Relaxed structures: HgTe

In HgTe, one Te atom in 16 was replaced by Se or Sb. All runs used one cell of 32 atoms, in which the atoms and the lattice relaxed.

Se substituting for Te in HgTe (F-43m), 1 in 16, relaxed in PBEsol (VASP):
{"group": "I-43m", "cell": {"a": 12.989}, "sites": [["Hg", "8c", 0.1197, 0.1197, 0.8803], ["Hg", "24g", 0.1241, 0.3738, 0.6262], ["Se", "2a", 0, 0, 0], ["Te", "6b", 0, 0, 0.5], ["Te", "24g", 0.0003, 0.2482, 0.2482]]}

Sb substituting for Te in HgTe (F-43m), 1 in 16, relaxed in PBEsol (VASP):
{"group": "I-43m", "cell": {"a": 13.016}, "sites": [["Hg", "8c", 0.1206, 0.1206, 0.8794], ["Hg", "24g", 0.1245, 0.1245, 0.3731], ["Sb", "2a", 0, 0, 0], ["Te", "6b", 0, 0, 0.5], ["Te", "24g", 0.0018, 0.2503, 0.7497]]}
